Relaxed structures: Si3N4

The amount of Al in Si3N4 was varied, by putting it in place of one Si atom in cells of 42, 28 and 14 atoms. In each cell the atoms and the lattice relaxed.

Al substituting for Si in Si3N4 (P63/m), 5.56% Al, spin-polarized, relaxed in PBEsol (VASP):
42
Lattice="7.6431 -0.0088 0 -3.8292 6.6488 0 0 0 8.7561" pbc="T T T"
N -1.409 6.486 0.642
Si 5.196 1.15 0.728
Si 2.219 1.526 0.708
N -1.029 2.185 0.731
N 3.819 2.207 0.708
Si 4.035 3.932 0.734
N 2.447 4.658 0.714
N 5.231 0.188 2.189
N 1.391 1.942 2.189
Si -0.192 2.673 2.189
N 0.073 4.366 2.189
N 4.795 4.395 2.189
Si 1.623 5.094 2.189
Al -1.376 5.505 2.189
Si 5.196 1.15 3.65
N -1.029 2.185 3.647
Si 4.035 3.932 3.644
Si 2.219 1.526 3.67
N 3.819 2.207 3.67
N 2.447 4.658 3.664
N -1.409 6.486 3.736
N 5.244 0.197 5.113
N 1.37 2.033 5.116
Si -0.23 2.708 5.107
N -0.017 4.442 5.117
N 4.849 4.425 5.113
Si 1.599 5.111 5.11
Si -1.414 5.506 5.116
Si 5.2 1.155 6.567
Si 2.199 1.539 6.567
N -1.044 2.207 6.567
N 3.81 2.204 6.567
Si 4.032 3.933 6.567
N 2.438 4.651 6.567
N -1.448 6.453 6.567
N 5.244 0.197 8.021
N 1.37 2.033 8.018
Si -0.23 2.708 8.027
N -0.017 4.442 8.017
N 4.849 4.425 8.021
Si 1.599 5.111 8.024
Si -1.414 5.506 8.018

Al substituting for Si in Si3N4 (P63/m), 8.33% Al, spin-polarized, relaxed in PBEsol (VASP):
28
Lattice="0 0 5.8473 7.6496 -0.0121 0 -3.8353 6.6692 0" pbc="T T T"
Si 5.203 1.154 0.729
Si 2.212 1.528 0.711
N -1.033 2.2 0.732
N 3.818 2.207 0.712
Si 4.031 3.937 0.732
N 2.445 4.674 0.718
N -1.433 6.506 0.664
N 5.239 0.191 2.193
N 1.389 1.958 2.193
Si -0.195 2.687 2.193
N 0.069 4.384 2.193
N 4.791 4.391 2.193
Si 1.622 5.114 2.193
Al -1.392 5.514 2.193
Si 5.203 1.154 3.656
Si 2.212 1.528 3.674
N -1.033 2.2 3.653
N 3.818 2.207 3.674
Si 4.031 3.937 3.654
N 2.445 4.674 3.667
N -1.433 6.506 3.721
N 5.257 0.198 5.116
N 1.374 2.067 5.116
Si -0.232 2.724 5.116
N 4.852 4.428 5.116
N -0.026 4.464 5.116
Si 1.596 5.131 5.116
Si -1.43 5.537 5.116

Al substituting for Si in Si3N4 (P63/m), 16.7% Al, spin-polarized, relaxed in PBEsol (VASP):
14
Lattice="0 0 2.9343 7.6892 -0.0357 0 -3.8758 6.7374 0" pbc="T T T"
Si 5.218 1.156 0.734
Si 2.223 1.531 0.734
N -1.038 2.216 0.734
N 3.831 2.217 0.734
Si 4.016 3.956 0.734
N 2.441 4.726 0.734
N -1.445 6.604 0.734
N 5.27 0.187 2.201
N 1.389 2.027 2.201
Si -0.207 2.721 2.201
N 0.04 4.433 2.201
N 4.79 4.4 2.201
Si 1.603 5.172 2.201
Al -1.434 5.566 2.201
